Monoclinic Ni4AuIn from first principles

This crystal was built from Pd4AuIn (C2/m) by replacing Pd by Ni.

How was it computed?
r2SCAN: meta-GGA DFT (VASP), gave the structure
PBEsol: plane-wave DFT (VASP), relaxed for itself
RPA@r2SCAN: random-phase approximation (VASP), at the r2SCAN geometry

Computing times, on virtual CPUs of a shared AMD EPYC server
Method | k-points | One run
r2SCAN (VASP) | 11×11×7 | 3.8 min on 8 CPUs
PBEsol (VASP) | 11×11×7 | 2.8 min on 2 CPUs
r2SCAN-L (VASP) | 11×11×7 | 2.6 min on 6 CPUs
RPA@r2SCAN (VASP) | n/a | 2.4 h on 16 CPUs
One run is the wall time to compute the 6-atom cell from scratch, at fixed geometry with those k-points, plus any analysis of its bands, orbitals and charges, which differs between methods. The RPA's time for a cell covers about twenty starts of its program, on the primitive cell and several k-meshes, which count as one run.

The properties listed below are for a state with no moment on Ni. The RPA's numerical error is about 5 meV per atom in a crystal with a clear gap and 15 in one without, or at times three times that, so it doesn't resolve smaller differences. Its formation energies count from magnetic elements whose own energies can be 0.1 to 0.2 eV per atom off. The density of states is a broadened average over interpolated bands, and can be 20% or more from the value at the Fermi level itself.

What does the calculation predict?
Property | Method and value
Formation energy (eV/atom) | r2SCAN gives 0.024, PBEsol gives −0.024, RPA@r2SCAN gives −0.015
Volume per atom (Å³) | r2SCAN gives 13.10, PBEsol gives 12.89
Density of states at E_F (states/eV per atom) | r2SCAN gives 1.20, PBEsol gives 1.24

It has no band gap in r2SCAN, and the states at the Fermi level are mainly Ni d.

What is known of its stability?
At 0 K, the machine-learned potential MACE-MPA-0 finds no imaginary vibration in a supercell of 48 atoms. In r2SCAN it is unstable against its elements.

Where are the atoms?
The crystal is monoclinic (C2/m). Its primitive cell in extended XYZ format, in Å:
6
Lattice="4.6376 0.1326 -0.0011 3.2119 3.3479 -0.0011 -1.5882 -0.7042 5.2055" pbc="T T T"
Ni 2.279 1.01 0.823
Ni 3.983 1.766 4.38
Ni 1.482 0.657 3.461
Ni 4.779 2.119 1.742
In -0.794 -0.352 2.603
Au 0 0 0